Relaxed structures: Zn2Cd3Sn3O8

In Zn2Cd3Sn3O8, every Cd atom was replaced by Cu or Ge. Each began in the structure of Zn2Cd3Sn3O8, and the atoms and the lattice relaxed within its symmetry.

Zn2Cd3Sn3O8 (P4mm), unstable to distortion according to a learned potential, relaxed in rev-vdW-DF2 (VASP):
{"group": "P4mm", "cell": {"a": 4.022, "c": 16.233}, "sites": [["Cd", "1a", 0, 0, 0.0365], ["Cd", "1a", 0, 0, 0.3095], ["Cd", "1b", 0.5, 0.5, 0.6783], ["O", "2c", 0, 0.5, 0.2522], ["O", "2c", 0, 0.5, 0.5301], ["O", "2c", 0, 0.5, 0.733], ["O", "2c", 0, 0.5, 0.9825], ["Sn", "1a", 0, 0, 0.7997], ["Sn", "1b", 0.5, 0.5, 0.1894], ["Sn", "1b", 0.5, 0.5, 0.4622], ["Zn", "1a", 0, 0, 0.5644], ["Zn", "1b", 0.5, 0.5, 0.9646]]}

Zn2Cd3Sn3O8 (P4mm), unstable to distortion according to a learned potential, relaxed in LDA (CP2K):
{"group": "P4mm", "cell": {"a": 3.912, "c": 15.818}, "sites": [["Cd", "1a", 0, 0, 0.0405], ["Cd", "1a", 0, 0, 0.3148], ["Cd", "1b", 0.5, 0.5, 0.6748], ["O", "2c", 0, 0.5, 0.2499], ["O", "2c", 0, 0.5, 0.5315], ["O", "2c", 0, 0.5, 0.736], ["O", "2c", 0, 0.5, 0.9791], ["Sn", "1a", 0, 0, 0.8029], ["Sn", "1b", 0.5, 0.5, 0.1874], ["Sn", "1b", 0.5, 0.5, 0.4589], ["Zn", "1a", 0, 0, 0.5658], ["Zn", "1b", 0.5, 0.5, 0.962]]}

Zn2Ge3Sn3O8 (P4mm), unstable to distortion according to a learned potential, relaxed in LDA (CP2K):
{"group": "P4mm", "cell": {"a": 3.735, "c": 17.256}, "sites": [["Ge", "1a", 0, 0, 0.0534], ["Ge", "1a", 0, 0, 0.3113], ["Ge", "1b", 0.5, 0.5, 0.6796], ["O", "2c", 0, 0.5, 0.2558], ["O", "2c", 0, 0.5, 0.5115], ["O", "2c", 0, 0.5, 0.737], ["O", "2c", 0, 0.5, 0.9991], ["Sn", "1a", 0, 0, 0.8045], ["Sn", "1b", 0.5, 0.5, 0.188], ["Sn", "1b", 0.5, 0.5, 0.4448], ["Zn", "1a", 0, 0, 0.5437], ["Zn", "1b", 0.5, 0.5, 0.9679]]}

Zn2Ge3Sn3O8 (P4mm), held on the lattice of Zn2Cd3Sn3O8, relaxed in rev-vdW-DF2 (VASP):
{"group": "P4mm", "cell": {"a": 4.022, "c": 16.232}, "sites": [["Ge", "1a", 0, 0, 0.0445], ["Ge", "1a", 0, 0, 0.309], ["Ge", "1b", 0.5, 0.5, 0.6836], ["O", "2c", 0, 0.5, 0.2545], ["O", "2c", 0, 0.5, 0.5169], ["O", "2c", 0, 0.5, 0.7384], ["O", "2c", 0, 0.5, 0.9919], ["Sn", "1a", 0, 0, 0.806], ["Sn", "1b", 0.5, 0.5, 0.1875], ["Sn", "1b", 0.5, 0.5, 0.451], ["Zn", "1a", 0, 0, 0.5422], ["Zn", "1b", 0.5, 0.5, 0.9727]]}

Zn2Ge3Sn3O8 (P4mm), held on the lattice of Zn2Cd3Sn3O8, relaxed in LDA (CP2K):
{"group": "P4mm", "cell": {"a": 3.912, "c": 15.821}, "sites": [["Ge", "1a", 0, 0, 0.0466], ["Ge", "1a", 0, 0, 0.3104], ["Ge", "1b", 0.5, 0.5, 0.6815], ["O", "2c", 0, 0.5, 0.2542], ["O", "2c", 0, 0.5, 0.5173], ["O", "2c", 0, 0.5, 0.7384], ["O", "2c", 0, 0.5, 0.9922], ["Sn", "1a", 0, 0, 0.8078], ["Sn", "1b", 0.5, 0.5, 0.1852], ["Sn", "1b", 0.5, 0.5, 0.4491], ["Zn", "1a", 0, 0, 0.5444], ["Zn", "1b", 0.5, 0.5, 0.971]]}
